Relaxed structures: MnBi2Se4

One point defect at a time was put into MnBi2Se4: Se vacancy; Se-on-Bi antisite; H interstitial. The perfect cell has 28 atoms. Its lattice was held, and the atoms relaxed.

MnBi2Se4 (I41/amd), spin-polarized, relaxed in PBEsol:
{"group": "I4_1/amd", "origin": 2, "cell": {"a": 8.206, "c": 11.607}, "sites": [["Bi", "8d", 0, 0, 0.5], ["Mn", "4a", 0, 0.25, 0.875], ["Se", "16h", 0, 0.0035, 0.7518]]}

A neutral Se vacancy in MnBi2Se4 (I41/amd), 28-atom cell, spin-polarized, relaxed in PBEsol:
27
Lattice="5.803 0 -5.8028 5.803 0 5.8028 0 -11.6068 0" pbc="T T T"
Se 4.433 -10.184 -4.362
Mn 2.94 -2.835 -2.863
Se 7.308 -10.295 -1.578
Se 7.088 -4.501 -1.612
Bi 7.406 -1.678 -1.552
Bi 4.304 -10.224 -1.499
Se 4.343 -7.268 -1.46
Se 1.441 -10.184 -1.37
Se 4.404 -1.502 -1.399
Mn 5.777 -5.872 -0.026
Bi 1.211 -4.232 1.211
Mn 1.256 -10.173 1.253
Se 4.191 -4.501 1.285
Se 9.98 -4.274 1.311
Bi 7.215 -10.319 1.411
Se 1.445 -7.58 1.445
Se 7.194 -7.343 1.391
Bi 10.087 -7.286 1.414
Se 7.238 -1.549 1.435
Se 1.4 -1.351 1.4
Se 4.223 -10.295 1.505
Bi 4.251 -1.678 1.603
Mn 2.987 -8.772 2.988
Bi 4.13 -4.161 4.13
Se 7.114 -4.274 4.177
Se 4.319 -7.257 4.319
Bi 7.217 -7.286 4.284

A neutral Se-on-Bi antisite in MnBi2Se4 (I41/amd), 28-atom cell, spin-polarized, relaxed in PBEsol:
28
Lattice="5.803 0 -5.8028 5.803 0 5.8028 0 -11.6068 0" pbc="T T T"
Se 4.521 -10.214 -4.377
Bi 7.25 -4.356 -4.346
Se 7.232 -1.418 -4.33
Mn 8.6 -8.741 -2.852
Bi 4.37 -10.15 -1.461
Se 4.364 -7.233 -1.477
Se 7.222 -4.386 -1.394
Bi 10.153 -4.353 -1.449
Se 4.347 -1.465 -1.432
Bi 7.263 -1.432 -1.366
Se 10.192 -1.419 -1.388
Se 7.288 -10.117 -1.218
Mn 0.105 -11.573 -0.057
Mn 5.79 -5.871 0.03
Se 7.207 -7.487 1.363
Bi 10.179 -7.355 1.384
Se 1.472 -7.293 1.429
Se 4.39 -4.358 1.424
Se 7.238 -10.166 1.475
Se 4.172 -10.097 1.469
Se 10.114 -4.348 1.478
Bi 4.321 -1.359 1.503
Se 7.295 -1.224 1.544
Mn 8.721 -2.835 2.877
Se 7.23 -10.191 4.125
Se 4.319 -7.286 4.282
Bi 7.254 -7.258 4.266
Se 7.285 -4.314 4.303

A neutral H interstitial in MnBi2Se4 (I41/amd), 28-atom cell, spin-polarized, relaxed in PBEsol:
29
Lattice="5.803 0 -5.8028 5.803 0 5.8028 0 -11.6068 0" pbc="T T T"
Mn 5.811 -0.023 -5.793
Se 4.384 -10.19 -4.367
Bi 4.402 -7.268 -4.386
Bi 7.24 -4.37 -4.288
Se 4.323 -4.342 -4.306
Se 7.214 -1.445 -4.327
Mn 8.691 -8.73 -2.871
Mn 2.88 -2.928 -2.863
Se 7.275 -10.189 -1.455
Bi 1.48 -7.248 -1.463
Se 4.409 -7.225 -1.479
Se 1.431 -10.183 -1.414
Bi 4.357 -10.162 -1.444
Bi 10.109 -4.37 -1.42
Se 1.433 -4.338 -1.415
Se 4.303 -1.477 -1.438
Bi 7.214 -1.527 -1.394
Se 10.147 -1.444 -1.395
Se 7.168 -4.455 -1.348
Mn 5.682 -5.915 0.138
H 4.782 -6.831 1.038
Se 7.299 -7.225 1.411
Se 4.373 -4.326 1.447
Bi 7.264 -10.162 1.463
Se 4.342 -10.105 1.477
Se 1.517 -7.287 1.46
Se 7.258 -1.477 1.517
Bi 4.327 -1.419 1.492
Se 4.36 -7.286 4.302
